Orthorhombic SrYAuSeTe2 from first principles

The starting structure is a calculated one from the Open Quantum Materials Database.

Our DFT code relaxed the cell in HSE06, with our DFT code's soft PAW datasets, plane waves to 420 eV, Gaussian smearing of 0.02 eV, and energies, forces and stresses corrected to twice the k-points along each axis by r2SCAN's change. A copy was also relaxed with r2SCAN (our DFT code) and the machine-learned potential SevenNet-0.

Computing times, on virtual CPUs of a shared AMD EPYC server
Method | k-points | One run
HSE06 (our DFT code) | 5×5×2 | 1.9 min on 4 CPUs
r2SCAN (our DFT code) | 7×7×3 | 2.3 min on 1 CPU
r2SCAN+D3(BJ)-ATM (our DFT code) | 7×7×3 | 72 s on 1 CPU
r2SCANh (VASP) | 4×4×2 | not given
SevenNet-0 | n/a | under 1 s on 1 CPU
One run is the wall time to compute the 12-atom cell from scratch, at fixed geometry with those k-points, plus any analysis of its bands, orbitals and charges, which differs between methods. Semilocal runs correct the energies, forces and stresses of HSE06 (our DFT code) for a coarse k-mesh, and a single run's time leaves them out.

Spin-orbit coupling is left out of the properties listed below, though the crystal holds Te.

{"space_group": "Cmcm (No. 63)", "abc_angstrom": [4.345, 14.553, 10.834], "angles": [90, 90, 90], "sites": [["Se", "4c", 0, 0.0807, 0.25], ["Sr", "4c", 0, 0.7391, 0.25], ["Y", "4a", 0, 0, 0], ["Te", "8f", 0, 0.3533, 0.0551], ["Au", "4c", 0, 0.4736, 0.25]]}

At 0 K, HSE06 finds no imaginary vibration at the zone centre, though PBEsol in our DFT code finds a vibration that is very soft or unstable.

Band gap (eV): HSE06 gives 1.42, r2SCAN gives 1.10
Formation energy (eV/atom): HSE06 gives −1.467, r2SCAN gives −1.485, SevenNet-0 gives −1.321
Volume per atom (Å³): HSE06 gives 28.55, r2SCAN gives 28.73, SevenNet-0 gives 29.15
Harmonic-mean hole mass (m_e): r2SCAN gives 0.29

Local-orbital PBEsol in the program CP2K disagrees on the band gap, giving 0.51 eV. PBEsol in our DFT code disagrees on the band gap, giving 0.60 eV.